Trigonal In4GaSb2As3 from first principles

This crystal was modelled from In4GaP2As3 (R3m; itself made from InAs by substitution) by replacing P by Sb.

Method
The geometry is from PBEsol (VASP, 520 eV cutoff) under symmetry constraints. Values from the machine-learned potential PET-OMat-S follow a separate relaxation.

Computing times, on virtual CPUs of a shared server
Method | k-points | One run
PBEsol (VASP) | 6×6×6 | 3.5 min on 2 CPUs
rSCAN (VASP) | 6×6×6 | 18 min on 2 CPUs
PET-OMat-S | n/a | under 1 s on 1 CPU
One run is the wall time to compute the 10-atom cell from scratch, at fixed geometry with those k-points, plus any analysis of its bands, orbitals and charges, which differs between methods.

Properties
Formation energy (eV/atom): PBEsol gives −0.142, PET-OMat-S gives −0.182
Volume per atom (Å³): PBEsol gives 29.56, PET-OMat-S gives 31.06
Bulk modulus (GPa): PET-OMat-S gives 44

It has no band gap in PBEsol.

Stability
At 0 K, PET-OMat-S finds no imaginary vibration in a supercell of 40 atoms.

Structure
data_In4GaSb2As3
_symmetry_space_group_name_H-M 'R3m'
_symmetry_Int_Tables_number 160
_cell_length_a 4.373
_cell_length_b 4.373
_cell_length_c 53.546
_cell_angle_alpha 90
_cell_angle_beta 90
_cell_angle_gamma 120
loop_
_atom_site_label
_atom_site_fract_x
_atom_site_fract_y
_atom_site_fract_z
Sb1 0 0 0.0013
Sb2 0 0 0.5949
Ga1 0 0 0.2456
As1 0 0 0.1997
As2 0 0 0.8013
As3 0 0 0.403
In1 0 0 0.6474
In2 0 0 0.8506
In3 0 0 0.4523
In4 0 0 0.0539

Ga has 1 As at 2.46 and 3 Sb at 2.67 Å.